Monoclinic As4S3Te3 from first principles

This crystal was built from Sb4S3Te3 (Cm; itself made from Bi2Te3 by substitution) by replacing Sb by As.

Structure relaxed by rev-vdW-DF2 in the program VASP. Also run on that structure: the hybrid B3LYP (VASP). Relaxed separately: the machine-learned potential PET-OMat-S+D3(BJ).

Computing times, on virtual CPUs of a shared Intel Xeon server
Method | k-points | One run
rev-vdW-DF2 (VASP) | 6×4×6 | 97 s on 4 CPUs
r2SCAN+rVV10 (VASP) | 6×4×6 | 2.2 min on 4 CPUs
B3LYP (VASP) | 4×2×4 | 4.9 min on 8 CPUs
PET-OMat-S+D3(BJ) | n/a | under 1 s on 1 CPU
One run is the wall time to compute the 10-atom cell from scratch, at fixed geometry with those k-points, plus any analysis of its bands, orbitals and charges, which differs between methods.

The B3LYP k-mesh misses a band edge, which was reached by a step of 0.20 eV along the rev-vdW-DF2 bands. Spin-orbit coupling is left out of the properties listed below, though the crystal holds Te. The formation energy's elemental references include the S8 molecule.

The crystal is monoclinic (Cm). Its primitive cell in JSON:
{"lattice_angstrom": [[0.0, 3.8605, 0.0], [-0.8617, 0.0, 6.7638], [9.4295, -1.9303, -0.107]], "species": ["S", "S", "S", "As", "As", "As", "As", "Te", "Te", "Te"], "fractional": [[0.328, 0.1277, 0.6561], [0.4874, 0.5154, 0.9749], [0.8292, 0.5887, 0.6585], [0.8888, 0.3046, 0.7775], [0.6076, 0.2082, 0.2152], [0.4109, 0.7643, 0.8218], [0.0829, 0.6935, 0.1658], [0.1913, 0.4127, 0.3826], [0.9963, 0.0002, 0.9925], [0.6775, 0.8848, 0.355]]}

Band gap (eV): rev-vdW-DF2 gives 0.37, B3LYP gives 1.20
Formation energy (eV/atom): rev-vdW-DF2 gives −0.084, PET-OMat-S+D3(BJ) gives −0.077
Volume per atom (Å³): rev-vdW-DF2 gives 24.59, PET-OMat-S+D3(BJ) gives 23.89
Harmonic-mean electron mass (m_e): rev-vdW-DF2 gives 0.161

In rev-vdW-DF2 the gap is indirect; the valence edge is mainly Te p and S p.

At 0 K, PET-OMat-S+D3(BJ) finds it unstable against strain.